Relaxed structures: NbSnS4

In NbSnS4, one Sn atom in 4 was replaced by Ga or In. All runs used one cell of 24 atoms, in which the atoms and the lattice relaxed.

Ga substituting for Sn in NbSnS4 (P-3m1), 1 in 4, relaxed in PBE+D3(BJ) (VASP):
{"group": "P-3m1", "cell": {"a": 6.946, "c": 11.297}, "sites": [["Ga", "1b", 0, 0, 0.5], ["Nb", "1a", 0, 0, 0], ["Nb", "3e", 0, 0.5, 0], ["S", "2d", "1/3", "2/3", 0.1318], ["S", "2d", "1/3", "2/3", 0.6376], ["S", "6i", 0.1617, 0.3233, 0.3682], ["S", "6i", 0.1666, 0.3332, 0.8685], ["Sn", "3f", 0, 0.5, 0.5]]}

In substituting for Sn in NbSnS4 (P-3m1), 1 in 4, relaxed in PBE+D3(BJ) (VASP):
{"group": "P-3m1", "cell": {"a": 7.005, "c": 11.363}, "sites": [["In", "1b", 0, 0, 0.5], ["Nb", "1a", 0, 0, 0], ["Nb", "3e", 0, 0.5, 0], ["S", "2d", "1/3", "2/3", 0.1291], ["S", "2d", "1/3", "2/3", 0.636], ["S", "6i", 0.1666, 0.3331, 0.8702], ["S", "6i", 0.1691, 0.3382, 0.3644], ["Sn", "3f", 0, 0.5, 0.5]]}
